Relaxed structures: Pb6S5Se

Films of Pb6S5Se with (100) faces were cut to different thicknesses. Each has the bulk's composition, and bare surfaces. Indices refer to the conventional cell of the ordered crystal (C2/m). On the cubic axes of the simpler crystal in which S and Se aren't told apart, (100) is of the type {110}. The in-plane lattice was held at the bulk's, and all atoms relaxed.

Pb6S5Se (C2/m), relaxed in PBE (Quantum ESPRESSO):
{"group": "C2/m", "cell": {"a": 14.16, "b": 4.269, "c": 12.08, "beta": 115.23}, "sites": [["Pb", "4i", 0.0017, 0, 0.2548], ["Pb", "4i", 0.1668, 0.5, 0.5831], ["Pb", "4i", 0.1728, 0.5, 0.0873], ["S", "2c", 0, 0, 0.5], ["S", "4i", 0.1633, 0.5, 0.8309], ["S", "4i", 0.1687, 0.5, 0.3342], ["Se", "2a", 0, 0, 0]]}

The (100) surface of Pb6S5Se (C2/m), 6.4 Å film, relaxed in PBE (Quantum ESPRESSO):
12
Lattice="12.0804 0 0 0 4.2694 0 0 0 17.4281" pbc="T T F"
Pb 3.32 0 6.597
S 5.872 0 6.636
Pb 9.346 0 6.717
S 11.899 0 6.742
Se 3.018 2.135 8.714
Pb 6.071 2.135 8.668
S 9.058 2.135 8.714
Pb 12.045 2.135 8.76
S 6.217 0 10.686
Pb 8.77 0 10.711
S 0.163 0 10.792
Pb 2.715 0 10.831

The (100) surface of Pb6S5Se (C2/m), 12.8 Å film, relaxed in PBE (Quantum ESPRESSO):
24
Lattice="12.0804 0 0 0 4.2694 0 0 0 23.8332" pbc="T T F"
Pb 3.2 0 6.466
Pb 9.204 0 6.48
S 5.943 0 6.655
S 11.951 0 6.711
S 8.99 2.135 8.239
Se 2.95 2.135 8.367
Pb 6.087 2.135 8.443
Pb 12.009 2.135 8.484
Pb 9.059 0 10.907
Pb 3.011 0 10.99
S 6.038 0 11.02
S -0.001 0 11.12
S 9.053 2.135 12.713
S 3.014 2.135 12.813
Pb 6.042 2.135 12.843
Pb 12.074 2.135 12.926
Pb 9.124 0 15.349
Pb 2.966 0 15.39
Se 6.103 0 15.466
S 0.062 0 15.595
S 9.182 2.135 17.122
S 3.11 2.135 17.178
Pb 5.853 2.135 17.367
Pb 11.929 2.135 17.353

The (100) surface of Pb6S5Se (C2/m), 19.2 Å film, relaxed in PBE (Quantum ESPRESSO):
36
Lattice="12.0804 0 0 0 4.2694 0 0 0 30.2384" pbc="T T F"
Pb 3.239 0 6.576
Pb 9.241 0 6.64
S 5.921 0 6.662
S 11.934 0 6.723
Se 2.969 2.135 8.531
Pb 6.079 2.135 8.509
S 9.007 2.135 8.458
Pb 12.02 2.135 8.552
S 6.134 0 10.879
Pb 8.955 0 10.906
S 0.089 0 10.965
Pb 2.895 0 10.98
Pb 6.027 2.135 12.869
S 9.044 2.135 12.897
Pb 12.059 2.135 12.949
S 2.997 2.135 12.991
Pb 2.964 0 15.137
Se 6.035 0 15.119
Pb 9.106 0 15.101
S 12.075 0 15.119
S 9.073 2.135 17.247
Pb 0.011 2.135 17.29
S 3.026 2.135 17.341
Pb 6.043 2.135 17.369
Pb 3.115 0 19.332
Pb 9.175 0 19.258
S 11.981 0 19.274
S 5.936 0 19.359
Pb 0.05 2.135 21.686
Pb 5.991 2.135 21.729
Se 9.101 2.135 21.707
S 3.063 2.135 21.78
S 0.136 0 23.515
Pb 2.829 0 23.599
S 6.149 0 23.576
Pb 8.831 0 23.663
